Crystal record: InGaTeS (Ima2)

This crystal was derived from InGaTe2 (I4/mcm) by replacing 50% of the Te by S in an ordered pattern.

Structure relaxed by r2SCAN in the program VASP. Relaxed separately: PBEsol (GPAW), the machine-learned potential MACE-MPA-0 and the hybrid B3PW91 (VASP).

Computing times, on virtual CPUs of a shared AMD EPYC server
Method | k-points | One run
r2SCAN (VASP) | 5×5×5 | not given
r2SCAN (GPAW) | 5×5×5 | 9.7 min on 8 CPUs
PBEsol (GPAW) | 5×5×5 | 3.2 min on 2 CPUs
SCAN (GPAW) | 5×5×5 | 4.1 min on 6 CPUs
MS1 (VASP) | 5×5×5 | not given
HSE06 (VASP) | 3×3×3 | not given
B3PW91 (VASP) | 3×3×3 | not given
MACE-MPA-0 | n/a | under 1 s on 1 CPU
One run is the wall time to compute the 8-atom cell from scratch, at fixed geometry with those k-points, plus any analysis of its bands, orbitals and charges, which differs between methods. Semilocal runs correct the energies, forces and stresses of B3PW91 (VASP) for a coarse k-mesh, and a single run's time leaves them out.

A machine-learned potential finds that this structure, once disturbed, distorts and gains at least 15 meV per atom. The formation energy's elemental references include the S8 molecule. B3PW91 is Becke's global hybrid of three parameters, with PW91 correlation.

{"space_group": "Ima2 (No. 46)", "abc_angstrom": [6.346, 8.395, 8.267], "angles": [90, 90, 90], "sites": [["Ga", "4a", 0, 0, 0.7624], ["In", "4a", 0, 0, 0.2509], ["Te", "4b", 0.25, 0.3219, 0.0804], ["S", "4b", 0.25, 0.6382, 0.4062]]}

Ga has 2 S at 2.30 and 2 Te at 2.65 Å.

Property | r2SCAN | PBEsol | MACE-MPA-0 | B3PW91
Formation energy (eV/atom) | −0.481 | −0.380 | −0.418 | n/a
Volume per atom (Å³) | 27.53 | 25.63 | 28.80 | 28.11

It has no band gap in r2SCAN.

At 0 K, PBEsol finds it unstable, with imaginary vibration at the zone centre (down to 40i cm⁻¹).